Computed properties of PdAsBr (P212121)

This crystal was modelled from PdPBr (P212121; itself made from PdSe2 by substitution) by replacing P by As.

The geometry is from PBE (VASP, 450 eV cutoff) under symmetry constraints. Single-point runs followed with LAK (VASP). Values from the machine-learned potential PET-MAD-S 1.6 follow a separate relaxation.

Computing times, on virtual CPUs of a shared server
Method | k-points | One run
PBE (VASP) | 5×5×5 | 2.8 min on 2 CPUs
LAK (VASP) | 5×5×5 | 7.3 min on 2 CPUs
PET-MAD-S 1.6 | n/a | under 1 s on 1 CPU
One run is the wall time to compute the 12-atom cell from scratch, at fixed geometry with those k-points, plus any analysis of its bands, orbitals and charges, which differs between methods.

The cell's proportions changed by 22% as it relaxed. The density of states is a broadened average over interpolated bands, and can be 20% or more from the value at the Fermi level itself. The formation energy's elemental references include the Br2 molecule.

Orthorhombic, P212121 (No. 19), with a = 6.067 Å, b = 6.368 Å, c = 7.125 Å
As 4a (0.112, 0.632, 0.106)
Br 4a (0.363, 0.118, 0.082)
Pd 4a (0.050, 0.477, 0.445)

Formation energy (eV/atom): PBE gives −0.185, PET-MAD-S 1.6 gives −0.261
Volume per atom (Å³): PBE gives 22.94, PET-MAD-S 1.6 gives 22.29
Bulk modulus (GPa): PET-MAD-S 1.6 gives 50
Density of states within 0.4 eV of E_F (states/eV per atom): PBE gives 0.42, LAK gives 0.36

It has no band gap in PBE, and the states at the Fermi level are mainly Pd d and As p.

At 0 K, PET-MAD-S 1.6 finds no imaginary vibration at the zone centre.